Relaxed structures: NaHf2VF11

One point defect at a time was put into NaHf2VF11: F vacancy (site 1 of 5); F vacancy (site 5 of 5). The perfect cell has 30 atoms. Its lattice was held, and the atoms relaxed.

NaHf2VF11 (C2/m), spin-polarized, relaxed in HSE06:
{"group": "C2/m", "cell": {"a": 9.178, "b": 6.795, "c": 7.775, "beta": 115.93}, "sites": [["F", "2d", 0, 0.5, 0.5], ["F", "4g", 0, 0.3316, 0], ["F", "4i", 0.2319, 0.5, 0.889], ["F", "4i", 0.2479, 0.5, 0.3515], ["F", "8j", 0.0132, 0.2095, 0.3089], ["Hf", "4i", 0.0043, 0.5, 0.2347], ["Na", "2a", 0, 0, 0], ["V", "2c", 0, 0, 0.5]]}

NaHf2VF11 (C2/m), spin-polarized, relaxed in r2SCAN+D3(BJ):
{"group": "C2/m", "cell": {"a": 9.123, "b": 6.721, "c": 7.735, "beta": 116.28}, "sites": [["F", "2d", 0, 0.5, 0.5], ["F", "4g", 0, 0.3295, 0], ["F", "4i", 0.2347, 0.5, 0.8936], ["F", "4i", 0.2487, 0.5, 0.3509], ["F", "8j", 0.0134, 0.2065, 0.3075], ["Hf", "4i", 0.0034, 0.5, 0.2337], ["Na", "2a", 0, 0, 0], ["V", "2c", 0, 0, 0.5]]}

A neutral F vacancy (site 1 of 5) in NaHf2VF11 (C2/m), 30-atom cell, spin-polarized, relaxed in HSE06:
{"group": "C2/m", "cell": {"a": 14.187, "b": 6.795, "c": 9.178, "beta": 99.66}, "sites": [["F", "2c", 0, 0, 0.5], ["F", "4i", 0.0723, 0.5, 0.321], ["F", "4i", 0.0751, 0, 0.8218], ["F", "4i", 0.1883, 0.5, 0.9569], ["F", "4i", 0.1965, 0, 0.464], ["F", "8j", 0.0879, 0.2179, 0.1032], ["F", "8j", 0.0971, 0.2915, 0.6077], ["F", "8j", 0.249, 0.33, 0.248], ["Hf", "4i", 0.1292, 0.5, 0.1338], ["Hf", "4i", 0.1343, 0, 0.638], ["Na", "4i", 0.2289, 0.5, 0.7323], ["V", "2a", 0, 0, 0], ["V", "2d", 0, 0.5, 0.5]]}

A neutral F vacancy (site 1 of 5) in NaHf2VF11 (C2/m), 30-atom cell, spin-polarized, relaxed in PBEsol:
{"group": "C2/m", "cell": {"a": 14.085, "b": 6.735, "c": 9.129, "beta": 99.51}, "sites": [["F", "2c", 0, 0, 0.5], ["F", "4i", 0.0714, 0.5, 0.3231], ["F", "4i", 0.074, 0, 0.8242], ["F", "4i", 0.1883, 0.5, 0.9571], ["F", "4i", 0.1969, 0, 0.4647], ["F", "8j", 0.0872, 0.2156, 0.1036], ["F", "8j", 0.0963, 0.2942, 0.6083], ["F", "8j", 0.2491, 0.3282, 0.2476], ["Hf", "4i", 0.1288, 0.5, 0.1347], ["Hf", "4i", 0.1339, 0, 0.639], ["Na", "4i", 0.2282, 0.5, 0.7318], ["V", "2a", 0, 0, 0], ["V", "2d", 0, 0.5, 0.5]]}

A neutral F vacancy (site 1 of 5) in NaHf2VF11 (C2/m), 30-atom cell, spin-polarized, relaxed in r2SCAN:
{"group": "C2/m", "cell": {"a": 14.094, "b": 6.744, "c": 9.147, "beta": 99.4}, "sites": [["F", "2c", 0, 0, 0.5], ["F", "4i", 0.0733, 0.5, 0.3226], ["F", "4i", 0.0752, 0, 0.8228], ["F", "4i", 0.1907, 0.5, 0.9572], ["F", "4i", 0.1981, 0, 0.4638], ["F", "8j", 0.0884, 0.2157, 0.1041], ["F", "8j", 0.0973, 0.2937, 0.6086], ["F", "8j", 0.249, 0.3283, 0.2479], ["Hf", "4i", 0.1297, 0.5, 0.1337], ["Hf", "4i", 0.1347, 0, 0.6379], ["Na", "4i", 0.228, 0.5, 0.7319], ["V", "2a", 0, 0, 0], ["V", "2d", 0, 0.5, 0.5]]}

A neutral F vacancy (site 1 of 5) in NaHf2VF11 (C2/m), 30-atom cell, spin-polarized, relaxed in r2SCAN+D3(BJ):
{"group": "C2/m", "cell": {"a": 14.056, "b": 6.721, "c": 9.123, "beta": 99.31}, "sites": [["F", "2c", 0, 0, 0.5], ["F", "4i", 0.0732, 0.5, 0.3226], ["F", "4i", 0.0754, 0, 0.8231], ["F", "4i", 0.1914, 0.5, 0.9569], ["F", "4i", 0.1984, 0, 0.4631], ["F", "8j", 0.0886, 0.2149, 0.1044], ["F", "8j", 0.0974, 0.2943, 0.6088], ["F", "8j", 0.2488, 0.3279, 0.248], ["Hf", "4i", 0.1297, 0.5, 0.1333], ["Hf", "4i", 0.1349, 0, 0.6377], ["Na", "4i", 0.228, 0.5, 0.732], ["V", "2a", 0, 0, 0], ["V", "2d", 0, 0.5, 0.5]]}

A neutral F vacancy (site 5 of 5) in NaHf2VF11 (C2/m), 30-atom cell, spin-polarized, relaxed in HSE06:
29
Lattice="0 -6.7953 0 -1.1741 -3.3976 -6.9956 9.1783 0 0.0206" pbc="T T T"
F 3.423 -9.065 -6.975
F -1.162 -7.925 -6.975
F 7.994 -5.631 -6.96
F 3.39 -4.576 -6.897
F 5.502 -6.801 -6.218
F 0.905 -3.436 -6.211
Hf 7.23 -6.8 -5.313
Hf 2.63 -3.37 -5.315
F 7.047 -8.765 -4.793
F 2.474 -8.197 -4.791
F 7.041 -4.847 -4.772
F -0.102 -6.769 -4.532
F 4.457 -3.445 -4.476
V 1.74 -6.674 -3.551
F 6.265 -6.828 -3.452
F 1.675 -3.417 -3.488
V 6.289 -3.409 -3.471
F 3.516 -6.766 -2.436
F 8.094 -3.373 -2.422
F 0.951 -1.397 -2.161
F 0.918 -5.349 -2.136
F 5.548 -4.838 -2.11
F 5.483 -2.009 -2.098
Hf 5.34 -6.821 -1.594
Hf 0.754 -3.361 -1.619
F 7.099 -6.835 -0.756
F 2.52 -3.389 -0.79
Na 0.102 -6.78 -0.255
Na 4.691 -3.421 -0.242

A neutral F vacancy (site 5 of 5) in NaHf2VF11 (C2/m), 30-atom cell, spin-polarized, relaxed in PBEsol:
29
Lattice="0 -6.7354 0 -1.1581 -3.3677 -6.9464 9.1289 0 0.0077" pbc="T T T"
F -1.147 -7.874 -6.925
F 7.94 -5.576 -6.924
F 3.377 -4.543 -6.844
F 5.474 -6.755 -6.171
F 0.901 -3.429 -6.145
Hf 7.207 -6.746 -5.28
Hf 2.635 -3.32 -5.279
F 7.03 -8.715 -4.76
F 2.472 -8.095 -4.781
F 7.007 -4.79 -4.743
F -0.068 -6.693 -4.506
F 4.465 -3.409 -4.448
V 1.743 -6.596 -3.55
F 1.72 -3.389 -3.451
V 6.261 -3.383 -3.455
F 6.257 -6.777 -3.425
F 3.49 -6.699 -2.461
F 8.037 -3.355 -2.435
F 0.935 -1.38 -2.151
F 0.917 -5.316 -2.14
F 5.515 -4.782 -2.115
F 5.449 -2.015 -2.094
Hf 5.303 -6.764 -1.597
Hf 0.745 -3.332 -1.609
F 2.495 -3.357 -0.751
F 7.045 -6.767 -0.731
Na 0.105 -6.727 -0.278
Na 4.662 -3.387 -0.246
F 4.544 -5.601 0.001

A neutral F vacancy (site 5 of 5) in NaHf2VF11 (C2/m), 30-atom cell, spin-polarized, relaxed in r2SCAN:
29
Lattice="0 -6.7436 0 -1.1526 -3.3718 -6.9521 9.1473 0 -0.0026" pbc="T T T"
F 3.432 -8.992 -6.934
F -1.135 -7.872 -6.927
F 7.989 -5.571 -6.932
F 3.396 -4.561 -6.857
F 5.499 -6.75 -6.229
F 0.915 -3.412 -6.21
Hf 7.215 -6.751 -5.3
Hf 2.627 -3.35 -5.288
F 7.036 -8.717 -4.788
F 2.482 -8.126 -4.775
F 7.029 -4.801 -4.758
F -0.085 -6.719 -4.504
F 4.456 -3.421 -4.457
V 1.752 -6.603 -3.547
F 1.659 -3.385 -3.475
V 6.274 -3.385 -3.462
F 6.241 -6.785 -3.447
F 3.502 -6.715 -2.421
F 8.062 -3.34 -2.418
F 0.916 -5.314 -2.122
F 5.534 -4.795 -2.102
F 5.46 -2.016 -2.089
F 0.957 -1.363 -2.148
Hf 5.327 -6.777 -1.586
Hf 0.757 -3.325 -1.602
F 2.525 -3.361 -0.779
F 7.086 -6.791 -0.747
Na 0.114 -6.723 -0.295
Na 4.683 -3.404 -0.275

A neutral F vacancy (site 5 of 5) in NaHf2VF11 (C2/m), 30-atom cell, spin-polarized, relaxed in r2SCAN+D3(BJ):
29
Lattice="0 -6.7213 0 -1.1444 -3.3607 -6.9341 9.1232 0 -0.0093" pbc="T T T"
F 3.433 -8.963 -6.915
F -1.131 -7.847 -6.913
F 7.976 -5.547 -6.918
F 3.388 -4.554 -6.84
F 5.483 -6.722 -6.219
F 0.913 -3.397 -6.205
Hf 7.199 -6.73 -5.293
Hf 2.62 -3.343 -5.277
F 7.02 -8.696 -4.788
F 2.486 -8.094 -4.767
F 7.022 -4.783 -4.747
F -0.076 -6.702 -4.498
F 4.447 -3.42 -4.449
V 1.754 -6.574 -3.544
F 1.645 -3.366 -3.472
V 6.259 -3.375 -3.457
F 6.232 -6.769 -3.44
F 3.493 -6.687 -2.416
F 8.038 -3.318 -2.413
F 0.912 -5.294 -2.121
F 5.525 -4.779 -2.096
F 5.436 -2.017 -2.088
F 0.959 -1.347 -2.143
Hf 5.316 -6.759 -1.581
Hf 0.757 -3.308 -1.597
F 2.524 -3.352 -0.775
F 7.072 -6.779 -0.741
Na 0.115 -6.697 -0.302
Na 4.669 -3.398 -0.276
